Relaxed structures: YTi2Ga4

In YTi2Ga4, every Y atom was replaced by Ca, Sc or Zr. Each began in the structure of YTi2Ga4, and the atoms and the lattice relaxed within its symmetry.

YTi2Ga4 (I4/mmm), relaxed in PBEsol (our DFT code):
{"group": "I4/mmm", "cell": {"a": 6.674, "c": 5.391}, "sites": [["Ga", "8h", 0.1968, 0.1968, 0.5], ["Ti", "4d", 0, 0.5, 0.25], ["Y", "2a", 0, 0, 0]]}

YTi2Ga4 (I4/mmm), relaxed in vdW-DF3-opt2 (Quantum ESPRESSO):
{"group": "I4/mmm", "cell": {"a": 6.699, "c": 5.42}, "sites": [["Ga", "8h", 0.1974, 0.1974, 0.5], ["Ti", "4d", 0, 0.5, 0.25], ["Y", "2a", 0, 0, 0]]}

YTi2Ga4 (I4/mmm), relaxed in AM05 (VASP):
{"group": "I4/mmm", "cell": {"a": 6.672, "c": 5.388}, "sites": [["Ga", "8h", 0.1965, 0.1965, 0.5], ["Ti", "4d", 0, 0.5, 0.25], ["Y", "2a", 0, 0, 0]]}

CaTi2Ga4 (I4/mmm), relaxed in vdW-DF3-opt2 (Quantum ESPRESSO):
{"group": "I4/mmm", "cell": {"a": 6.847, "c": 5.231}, "sites": [["Ca", "2a", 0, 0, 0], ["Ga", "8h", 0.2002, 0.2002, 0.5], ["Ti", "4d", 0, 0.5, 0.25]]}

CaTi2Ga4 (I4/mmm), relaxed in AM05 (VASP):
{"group": "I4/mmm", "cell": {"a": 6.836, "c": 5.174}, "sites": [["Ca", "2a", 0, 0, 0], ["Ga", "8h", 0.1996, 0.1996, 0.5], ["Ti", "4d", 0, 0.5, 0.25]]}

ScTi2Ga4 (I4/mmm), relaxed in AM05 (VASP):
{"group": "I4/mmm", "cell": {"a": 6.536, "c": 5.366}, "sites": [["Ga", "8h", 0.1995, 0.1995, 0.5], ["Sc", "2a", 0, 0, 0], ["Ti", "4d", 0, 0.5, 0.25]]}

ZrTi2Ga4 (I4/mmm), relaxed in AM05 (VASP):
{"group": "I4/mmm", "cell": {"a": 6.494, "c": 5.368}, "sites": [["Ga", "8h", 0.1956, 0.1956, 0.5], ["Ti", "4d", 0, 0.5, 0.25], ["Zr", "2a", 0, 0, 0]]}
